Crystal record: TiTa2NbO8 (Cmmm)

TiTa2NbO8 was modelled from TiV2NbO8 (Cmmm; itself made from VO2 by substitution) by replacing V by Ta.

Method
VASP relaxed the cell in PBE, with PBE PAW potentials (O, Ti_sv, Nb_sv, Ta_pv), a 520 eV cutoff, Gaussian smearing of 0.1 eV. That geometry also served for r2SCAN (VASP). A copy was also relaxed with the machine-learned potential MACE-MPA-0.

Computing times, on virtual CPUs of a shared server
Method | k-points | Work | Runs | Total CPU time
PBE (VASP) | 7×7×5 | 4 cells of 12 atoms, relaxed | 22 | 2.2 h
r2SCAN (VASP) | 7×7×5 | 4 cells of 12 atoms, fixed geometry | 11 | 74 min
MACE-MPA-0 | n/a | 4 cells of 12 atoms, relaxed, some with phonons and elastic constants | 93 | 0.9 min
This crystal was computed as one of a series. A total includes any relaxation, mostly from another method's geometry, and further runs for band edges, spin states, other properties or references, whose cells and meshes can differ.

A machine-learned potential finds that this structure, once disturbed, distorts and gains at least 5 meV per atom. The density of states is a broadened average over interpolated bands, and can be 20% or more from the value at the Fermi level itself. PBE often misses the gap of magnetic compounds like this one. The spins were started parallel, and another order may lie lower.

Properties
Property | Method and value
Formation energy (eV/atom) | PBE gives −2.711
Spin moment per atom (μB) | PBE gives 0.10, r2SCAN gives 0.20
Volume per atom (Å³) | PBE gives 11.76, MACE-MPA-0 gives 11.77
Bulk modulus (GPa) | MACE-MPA-0 gives 234
Density of states within 0.4 eV of E_F (states/eV per atom) | PBE gives 0.54, r2SCAN gives 0.40

It has no band gap in PBE, and the states at the Fermi level are mainly Ta d, Ti d and Nb d.

Stability
At 0 K, MACE-MPA-0 finds it unstable, with imaginary vibration in a supercell of 48 atoms (down to 72i cm⁻¹).

Structure
The crystal is orthorhombic (Cmmm). Its primitive cell in extended XYZ format, in Å:
12
Lattice="3.4534 -3.418 0 3.4534 3.418 0 0 0 5.979" pbc="T T T"
O 3.453 -1.402 4.489
O 3.453 1.402 4.489
O 5.509 0 0
O 1.398 0 0
O 3.453 -1.402 1.49
O 3.453 1.402 1.49
O 5.495 0 2.99
O 1.411 0 2.99
Ti 3.453 0 2.99
Ta 0 0 4.458
Ta 0 0 1.521
Nb 3.453 0 0